Relaxed structures: WMoSe4

In WMoSe4, one Mo atom in 4 was replaced by Cr, In or Bi. All runs used one cell of 24 atoms, in which the atoms and the lattice relaxed.

In substituting for Mo in WMoSe4 (P-6m2), 1 in 4, relaxed in PBE+D3(BJ) (VASP):
{"group": "P-6m2", "cell": {"a": 6.657, "c": 12.764}, "sites": [["In", "1b", 0, 0, 0.5], ["Mo", "3k", 0.5019, 0.0038, 0.5], ["Se", "2g", 0, 0, 0.1307], ["Se", "2h", "1/3", "2/3", 0.3726], ["Se", "6n", 0.0002, 0.5001, 0.1308], ["Se", "6n", 0.3538, 0.1769, 0.3626], ["W", "1c", "1/3", "2/3", 0], ["W", "3j", 0.3335, 0.1667, 0]]}
